Relaxed structures: CaCoNiGe2

One point defect at a time was put into CaCoNiGe2: Co vacancy; Ge vacancy; Ge interstitial. The perfect cell has 25 atoms. Its lattice was held, and the atoms relaxed.

CaCoNiGe2 (I-4m2), spin-polarized, relaxed in r2SCAN:
{"group": "I-4m2", "cell": {"a": 4.025, "c": 10.071}, "sites": [["Ca", "2a", 0, 0, 0], ["Co", "2d", 0, 0.5, 0.75], ["Ge", "4e", 0, 0, 0.368], ["Ni", "2c", 0, 0.5, 0.25]]}

A neutral Co vacancy in CaCoNiGe2 (I-4m2), 25-atom cell, spin-polarized, relaxed in r2SCAN:
{"group": "I-4", "cell": {"a": 8.999, "c": 10.071}, "sites": [["Ca", "2d", 0, 0.5, 0.75], ["Ca", "8g", 0.1013, 0.1993, 0.2472], ["Co", "8g", 0.102, 0.7012, 0.4989], ["Ge", "4f", 0, 0.5, 0.1192], ["Ge", "8g", 0.0957, 0.1936, 0.8959], ["Ge", "8g", 0.0963, 0.1975, 0.6219], ["Ni", "2b", 0, 0, 0.5], ["Ni", "8g", 0.1055, 0.693, 0.9994]]}

A neutral Co vacancy in CaCoNiGe2 (I-4m2), 25-atom cell, spin-polarized, relaxed in PBEsol:
{"group": "I-4", "cell": {"a": 8.85, "c": 10.127}, "sites": [["Ca", "2d", 0, 0.5, 0.75], ["Ca", "8g", 0.103, 0.2006, 0.2493], ["Co", "8g", 0.1047, 0.7012, 0.4991], ["Ge", "4f", 0, 0.5, 0.1214], ["Ge", "8g", 0.093, 0.1853, 0.8965], ["Ge", "8g", 0.0955, 0.198, 0.6245], ["Ni", "2b", 0, 0, 0.5], ["Ni", "8g", 0.1045, 0.69, 0.9986]]}

A neutral Ge vacancy in CaCoNiGe2 (I-4m2), 25-atom cell, spin-polarized, relaxed in r2SCAN:
24
Lattice="-6.037 2.0123 -5.0354 2.0123 6.037 -5.0354 -2.0123 -6.037 -5.0354" pbc="T T T"
Ni -6.037 0 -12.601
Co -3.664 2.017 -12.54
Ge -5.909 2.022 -11.443
Ca -4.004 0.008 -10.06
Ca -0.039 0.011 -10.068
Ca -3.986 4.014 -10.068
Ge -6.044 -1.992 -8.749
Ge -2.007 -2.005 -8.745
Ge -6.03 1.992 -8.749
Ge -2.012 2.012 -8.685
Ge -2.018 6.03 -8.745
Ni -4.025 -2.065 -7.59
Co -6.037 0 -7.558
Co -1.94 -0.021 -7.525
Ni -4.035 1.969 -7.533
Ni 0.01 2.056 -7.533
Co -2.084 4.046 -7.525
Ge -4.009 -0.058 -6.386
Ge -4.152 4.015 -6.407
Ge -0.016 4.083 -6.386
Ca -2.012 2.012 -5.098
Ca -2.033 -2.02 -5.025
Ni -2.012 0.053 -2.554
Co -0.361 2.007 -2.469

A neutral Ge vacancy in CaCoNiGe2 (I-4m2), 25-atom cell, spin-polarized, relaxed in PBEsol:
24
Lattice="-5.9368 1.9789 -5.0633 1.9789 5.9368 -5.0633 -1.9789 -5.9368 -5.0633" pbc="T T T"
Ni -5.937 0 -12.671
Co -3.884 1.986 -12.674
Ge -5.881 1.988 -11.458
Ca -3.934 0.031 -10.131
Ca -0.021 0.025 -10.126
Ca -3.937 3.933 -10.126
Ge -5.91 -1.975 -8.798
Ge -1.992 -1.988 -8.806
Ge -1.979 1.979 -8.781
Ge -1.966 5.946 -8.806
Ni -3.948 -2.167 -7.554
Co -5.937 0 -7.601
Co -1.941 -0.013 -7.586
Ni -3.975 1.933 -7.574
Ni 0.017 2.025 -7.574
Co -2.017 3.971 -7.586
Ge -3.945 -0.097 -6.419
Ge -4.013 3.949 -6.395
Ge -0.013 4.055 -6.419
Ca -2.003 -2.01 -5.068
Ca -1.979 1.979 -5.104
Ge -0.027 -0.004 -3.735
Ni -1.989 0.188 -2.491
Co -0.074 1.972 -2.548

A neutral Ge interstitial in CaCoNiGe2 (I-4m2), 25-atom cell, spin-polarized, relaxed in r2SCAN:
26
Lattice="-6.037 2.0123 -5.0354 2.0123 6.037 -5.0354 -2.0123 -6.037 -5.0354" pbc="T T T"
Ni -5.867 0.042 -12.498
Co -3.843 2.009 -12.549
Ge -5.421 2.075 -10.912
Ca -3.896 -0.182 -10.311
Ca -3.895 4.116 -9.79
Ge -1.997 -2.067 -8.675
Ge -5.91 -2.036 -8.737
Ge -1.978 2.01 -8.685
Ge -5.936 1.986 -8.555
Ge -1.846 6 -8.62
Co -3.089 -0.008 -7.993
Co -5.858 -0.071 -7.479
Ni 0.189 1.945 -7.484
Co -1.874 3.955 -7.459
Ni -4.027 -2.113 -7.406
Ge -1.043 -0.029 -7.432
Ni -4.004 2.042 -7.357
Ge 0.17 3.944 -6.302
Ge -3.922 4.046 -6.293
Ge -3.904 -4.066 -6.235
Ge -4.088 -0.065 -6.04
Ca -5.917 2.026 -5.079
Ca -1.889 1.951 -4.985
Ca -1.889 -2.045 -4.933
Ni -1.889 -0.046 -2.408
Co 0.094 2.02 -2.395

A neutral Ge interstitial in CaCoNiGe2 (I-4m2), 25-atom cell, spin-polarized, relaxed in PBEsol:
26
Lattice="-5.9368 1.9789 -5.0633 1.9789 5.9368 -5.0633 -1.9789 -5.9368 -5.0633" pbc="T T T"
Co -3.738 1.961 -12.663
Ni -5.807 0.069 -12.564
Ge -5.29 2.048 -11.065
Ca -3.809 -0.192 -10.485
Ca -7.814 -3.972 -10.044
Ca -3.802 4.058 -9.866
Ge -5.8 -1.977 -8.78
Ge -1.957 -2.019 -8.757
Ge -5.76 1.949 -8.667
Ge -1.959 1.962 -8.74
Ge -1.808 5.878 -8.67
Co -3.174 0.002 -8.257
Co -5.72 -0.048 -7.521
Ni 0.152 1.88 -7.517
Co -1.845 3.871 -7.486
Ni -3.953 -2.088 -7.426
Ni -3.936 2.033 -7.337
Ge -1.295 -0.048 -7.223
Ge 0.2 3.866 -6.348
Ge -3.878 4.001 -6.29
Ge -3.821 -4.011 -6.245
Ge -3.908 -0.041 -6.107
Ca -1.843 1.957 -4.95
Ca -1.857 -2.045 -4.89
Ni -1.792 -0.043 -2.446
Co 0.093 1.993 -2.422
